Relaxed structures: Nb3Cl8

One point defect at a time was put into Nb3Cl8: Cl vacancy (site 4 of 4); Cu interstitial. The perfect cell has 44 atoms. Its lattice was held, and the atoms relaxed.

Nb3Cl8 (P-3m1), relaxed in PBE+D3(BJ) (GPAW):
{"group": "P-3m1", "cell": {"a": 6.712, "c": 12.145}, "sites": [["Cl", "2d", "1/3", "2/3", 0.0964], ["Cl", "2d", "1/3", "2/3", 0.6429], ["Cl", "6i", 0.1641, 0.3281, 0.8649], ["Cl", "6i", 0.1681, 0.3363, 0.3807], ["Nb", "6i", 0.055, 0.5275, 0.2459]]}

A neutral Cl vacancy (site 4 of 4) in Nb3Cl8 (P-3m1), 44-atom cell, relaxed in PBE+D3(BJ) (GPAW):
43
Lattice="6.7119 0 0 -3.3559 5.8127 0 0 0 24.29" pbc="T T T"
Cl 3.379 1.951 1.172
Cl 1.647 4.826 1.553
Cl 0.003 1.872 1.715
Cl -1.733 4.879 1.715
Nb 3.4 0.331 2.972
Nb 4.756 2.746 3.009
Nb 1.986 2.779 2.972
Cl -0.001 3.874 4.376
Cl 4.974 0.966 4.671
Cl 3.324 3.824 4.671
Cl 0.035 1.974 7.497
Cl -1.629 4.856 7.497
Cl 1.697 4.855 7.524
Cl 3.378 1.95 7.797
Nb -1.375 3.081 9.14
Nb 1.425 3.08 9.151
Nb 0.023 5.507 9.151
Cl 1.671 0.965 10.492
Cl 5.084 0.97 10.491
Cl 3.382 3.917 10.491
Cl 0.019 3.886 10.962
Cl 3.361 1.941 13.309
Cl 0.005 1.911 13.778
Cl -1.699 4.861 13.778
Cl 1.71 4.862 13.779
Nb 3.36 0.323 15.124
Nb 1.959 2.749 15.124
Nb 4.761 2.749 15.124
Cl 0.004 3.878 16.476
Cl 1.697 0.98 16.762
Cl 5.023 0.98 16.762
Cl 3.36 3.86 16.762
Cl -0.022 1.941 19.668
Cl -1.686 4.823 19.668
Cl 1.639 4.822 19.672
Cl 3.331 1.923 19.955
Nb -1.427 3.051 21.304
Nb 1.376 3.052 21.308
Nb -0.025 5.478 21.308
Cl 5.038 0.939 22.649
Cl 3.332 3.894 22.649
Cl 1.631 0.941 22.657
Cl -0.032 3.857 23.122

A neutral Cu interstitial in Nb3Cl8 (P-3m1), 44-atom cell, relaxed in PBE+D3(BJ) (GPAW):
{"group": "P-3m1", "cell": {"a": 6.712, "c": 24.29}, "sites": [["Cl", "2d", "1/3", "2/3", 0.1764], ["Cl", "2d", "1/3", "2/3", 0.4518], ["Cl", "2d", "1/3", "2/3", 0.6784], ["Cl", "2d", "1/3", "2/3", 0.9531], ["Cl", "6i", 0.164, 0.3281, 0.5675], ["Cl", "6i", 0.1655, 0.3311, 0.0646], ["Cl", "6i", 0.1682, 0.3364, 0.3097], ["Cl", "6i", 0.1688, 0.3376, 0.8093], ["Cu", "1a", 0, 0, 0], ["Nb", "6i", 0.0549, 0.5275, 0.3771], ["Nb", "6i", 0.0601, 0.53, 0.8776]]}
